Relaxed structures: Li

Films of Li with (110) faces were cut to different thicknesses. Each has the bulk's composition, and bare surfaces. The in-plane lattice was held at the bulk's, and all atoms relaxed.

Li (Im-3m), relaxed in BLYP (Quantum ESPRESSO):
{"group": "Im-3m", "cell": {"a": 3.427}, "sites": [["Li", "2a", 0, 0, 0]]}

Li (Im-3m), relaxed in PBE+D3(BJ) (CP2K):
{"group": "Im-3m", "cell": {"a": 3.362}, "sites": [["Li", "2a", 0, 0, 0]]}

The (110) surface of Li (Im-3m), 7.3 Å film, relaxed in PBE (ABINIT):
3
Lattice="2.977 0 0 -0.9923 2.8067 0 0 0 17.8533" pbc="T T F"
Li 0.992 1.403 6.601
Li 0 0 8.927
Li 0.992 1.403 11.252

The (110) surface of Li (Im-3m), 7.3 Å film, relaxed in BLYP (Quantum ESPRESSO):
3
Lattice="2.9682 0 0 -0.9894 2.7985 0 0 0 17.8533" pbc="T T F"
Li 0.989 1.399 6.631
Li 0 0 8.927
Li 0.989 1.399 11.222

The (110) surface of Li (Im-3m), 7.3 Å film, relaxed in PBE+D3(BJ) (CP2K):
3
Lattice="2.9114 0 0 -0.9705 2.7449 0 0 0 17.8533" pbc="T T F"
Li 0.97 1.372 6.605
Li 0 0 8.927
Li 0.97 1.372 11.249

The (110) surface of Li (Im-3m), 9.7 Å film, relaxed in PBE (ABINIT):
4
Lattice="2.977 0 0 -0.9923 2.8067 0 0 0 20.2799" pbc="T T F"
Li 0.992 1.403 6.613
Li 0 0 8.94
Li 0.992 1.403 11.34
Li 0 0 13.667

The (110) surface of Li (Im-3m), 9.7 Å film, relaxed in BLYP (Quantum ESPRESSO):
4
Lattice="2.9682 0 0 -0.9894 2.7985 0 0 0 20.2799" pbc="T T F"
Li 0.989 1.399 6.648
Li 0 0 8.945
Li 0.989 1.399 11.335
Li 0 0 13.632

The (110) surface of Li (Im-3m), 9.7 Å film, relaxed in PBE+D3(BJ) (CP2K):
4
Lattice="2.9114 0 0 -0.9705 2.7449 0 0 0 20.2799" pbc="T T F"
Li 0.97 1.372 6.63
Li 0 0 8.959
Li 0.97 1.372 11.321
Li 0 0 13.65

The (110) surface of Li (Im-3m), 12.1 Å film, relaxed in PBE (ABINIT):
5
Lattice="2.977 0 0 -0.9923 2.8067 0 0 0 22.7065" pbc="T T F"
Li 0.992 1.403 6.612
Li 0 0 8.945
Li 0.992 1.403 11.353
Li 0 0 13.762
Li 0.992 1.403 16.094

The (110) surface of Li (Im-3m), 12.1 Å film, relaxed in BLYP (Quantum ESPRESSO):
5
Lattice="2.9682 0 0 -0.9894 2.7985 0 0 0 22.7065" pbc="T T F"
Li 0.989 1.399 6.653
Li 0 0 8.95
Li 0.989 1.399 11.353
Li 0 0 13.756
Li 0.989 1.399 16.054

The (110) surface of Li (Im-3m), 12.1 Å film, relaxed in PBE+D3(BJ) (CP2K):
5
Lattice="2.9114 0 0 -0.9705 2.7449 0 0 0 22.7065" pbc="T T F"
Li 0.97 1.372 6.662
Li 0 0 8.988
Li 0.97 1.372 11.353
Li 0 0 13.718
Li 0.97 1.372 16.045

The (110) surface of Li (Im-3m), 14.6 Å film, relaxed in PBE (ABINIT):
6
Lattice="2.977 0 0 -0.9923 2.8067 0 0 0 25.1332" pbc="T T F"
Li 0.992 1.403 6.589
Li 0 0 8.919
Li 0.992 1.403 11.345
Li 0 0 13.788
Li 0.992 1.403 16.214
Li 0 0 18.544

The (110) surface of Li (Im-3m), 14.6 Å film, relaxed in BLYP (Quantum ESPRESSO):
6
Lattice="2.9682 0 0 -0.9894 2.7985 0 0 0 25.1332" pbc="T T F"
Li 0.989 1.399 6.657
Li 0 0 8.943
Li 0.989 1.399 11.353
Li 0 0 13.781
Li 0.989 1.399 16.19
Li 0 0 18.476

The (110) surface of Li (Im-3m), 14.6 Å film, relaxed in r2SCAN (GPAW):
6
Lattice="3.0187 0 0 -1.0062 2.846 0 0 0 25.1332" pbc="T T F"
Li 1.006 1.423 6.549
Li 0 0 8.898
Li 1.006 1.423 11.338
Li 0 0 13.795
Li 1.006 1.423 16.235
Li 0 0 18.584

The (110) surface of Li (Im-3m), 14.6 Å film, relaxed in PBE+D3(BJ) (CP2K):
6
Lattice="2.9114 0 0 -0.9705 2.7449 0 0 0 25.1332" pbc="T T F"
Li 0.97 1.372 6.681
Li 0 0 9.005
Li 0.97 1.372 11.377
Li 0 0 13.757
Li 0.97 1.372 16.128
Li 0 0 18.453
